Computed properties of Ti12Cu3Ni (I4/mmm)

Ti12Cu3Ni was derived from Ti3Cu (P4/mmm) by replacing 25% of the Cu by Ni in an ordered pattern.

Our DFT code relaxed the cell in r2SCAN, with our DFT code's soft PAW datasets, plane waves to 500 eV, Gaussian smearing of 0.1 eV. That geometry also served for the hybrid HSE06 (our DFT code). A copy was also relaxed with PBEsol (our DFT code).

Computing times, on virtual CPUs of a shared AMD EPYC server
Method | k-points | One run
r2SCAN (our DFT code) | 6×6×6 | 1.8 min on 1 CPU
r2SCAN (VASP) | 6×6×6 | not given
PBEsol (our DFT code) | 6×6×6 | 70 s on 1 CPU
r2SCAN+rVV10 (our DFT code) | 6×6×6 | 94 s on 2 CPUs
HSE06 (our DFT code) | 6×6×6 | 62 s on 16 CPUs
PBEsol+DMFT (w2dynamics) | 6×6×6 | not given
One run is the wall time to compute the 16-atom cell from scratch, at fixed geometry with those k-points, plus any analysis of its bands, orbitals and charges, which differs between methods. DMFT's k-points and times are for primitive cells, which can have fewer atoms, and one run covers its bands and all the iterations of its loop.

The properties listed below are for a state with no moment on Ni. HSE06 tends to make a metal's bands too wide and its moments too large, so a GGA is often nearer to measurement. The density of states is a broadened average over interpolated bands, and can be 20% or more from the value at the Fermi level itself.

The crystal is tetragonal (I4/mmm). Its primitive cell in fractional coordinates:
a, b, c = 5.787, 5.787, 8.484 Å; α, β, γ = 109.94°, 70.06°, 90°
Ti 0.0016 0.9984 0.9969
Ti 0 0.5 0
Ti 0.5 0 0
Ti 0.4984 0.5016 0.0031
Ti 0.1126 0.8874 0.2699
Ti 0.1126 0.3825 0.2699
Ti 0.6175 0.8874 0.2699
Ti 0.6175 0.3825 0.2699
Ti 0.8825 0.1175 0.7301
Ti 0.8825 0.6126 0.7301
Ti 0.3874 0.1175 0.7301
Ti 0.3874 0.6126 0.7301
Ni 0.75 0.25 0.5
Cu 0.75 0.75 0.5
Cu 0.25 0.25 0.5
Cu 0.25 0.75 0.5

At 0 K, PBEsol finds no imaginary vibration at the zone centre. Its r2SCAN energy of mixing from Ti3Cu and Ti3Ni in the P4/mmm structure is +5 meV/atom.

Formation energy (eV/atom): r2SCAN gives −0.089, PBEsol gives −0.103
Volume per atom (Å³): r2SCAN gives 15.56, PBEsol gives 15.11
Bulk modulus (GPa): PBEsol gives 133
Density of states within 0.4 eV of E_F (states/eV per atom): r2SCAN gives 1.02, HSE06 gives 0.71, PBEsol gives 1.04

It has no band gap in r2SCAN, and the states at the Fermi level are mainly Ti d. It has none in HSE06 either. The force field EAM has no result, as it relaxes the crystal to another structure. Dynamical mean-field theory (PBEsol+DMFT in w2dynamics; U = 8.5 eV and J = 0.93 eV on Ni d; U = 3.7 eV and J = 0.57 eV on Ti d) describes the paramagnet at 600 K. Such results depend on U and J. The paramagnet is a Fermi liquid. It has a mass enhancement of 1.2 and no large unscreened d moment.